Tetragonal Dy2Co3NiGe4 from first principles

The starting structure is that of Eu2Pd3AuSi4 (P-4m2), with Eu replaced by Dy, Pd replaced by Co, Si replaced by Ge, and Au replaced by Ni.

Method
VASP relaxed the atoms and the lattice in PBE, with PBE PAW potentials (Co, Ni_pv, Ge_d, Dy_3), a 520 eV cutoff, Gaussian smearing of 0.1 eV and 7×7×3 k-points along the computed cell's own vectors. The spins are collinear and spin–orbit coupling is left out, so no moment has an orbital part. An atom's moment is the part within a sphere round it, so the atoms' moments needn't add up to the cell's. In a test, such moments on V to Ni lay typically 0.2 to 0.4 μB from measured ordered moments. In a test, a search of spin orders like the one below ended with antiparallel spins for three in four known antiferromagnets, and with parallel ones for seven in eight ferromagnets.

Computing times, on virtual CPUs of a shared Intel Xeon server
Method | k-points | Work | Runs | Total CPU time
PBE (VASP) | 7×7×3 | 1 cell of 10 atoms, relaxed | 6 | 2.9 h
A total includes any relaxation, mostly from another method's geometry, and further runs for band edges, spin states, other properties or references, whose cells and meshes can differ.

The 4f electrons of Dy are frozen in the core, as in Dy³⁺, so no computed moment includes theirs. By Hund's rules the free ion has 10 μB, from spin and orbit together, and a crystal's field can lower that. The PBE formation energy is against the pure elements, each relaxed by the same method, and has no fitted corrections. In a test on known compounds, such values lay typically 0.05 eV per atom from measured enthalpies, and over 0.18 in one case of ten. It doesn't show whether the crystal is stable against other compounds.

Results
Property | Method and value
Net spin moment of the 10-atom cell, without the 4f electrons of Dy | PBE gives 1.39 μB
Formation energy | PBE gives −0.619 eV/atom
Volume | PBE gives 15.93 Å³ per atom

In PBE the state given has parallel spins, and no gap or one of under 0.1 eV. Its spins started with sizes of 2.5 μB on Co and 1.5 μB on Ni. The crystal was first relaxed from a start with parallel spins, and two other patterns of signs were then tried at that geometry. The first state is the one given. The nearest other had antiparallel spins that cancel, and lay 3 meV per atom of Co above it. So small a difference leaves the true order open. The relaxation kept the symmetry of the atoms and their starting spins. Any distortions of under 0.02 Å were then averaged out.

Structure
The crystal is tetragonal, P-4m2 (No. 115), with a = 3.976 Å, c = 10.074 Å. These and the sites are of the conventional cell, and the computed one has 10 atoms.

Element | Site | Position | Spin moment in PBE, without the 4f electrons of Dy (μB)
Co | 1d | 0, 0, 1/2 | 0.12
Co | 1a | 0, 0, 0 | 0.86
Co | 1c | 1/2, 1/2, 1/2 | 0.04
Ni | 1b | 1/2, 1/2, 0 | 0.25
Ge | 2g | 1/2, 0, 0.1234 | 0.00
Ge | 2g | 1/2, 0, 0.3777 | 0.00
Dy | 2g | 0, 1/2, 0.2502 | 0.04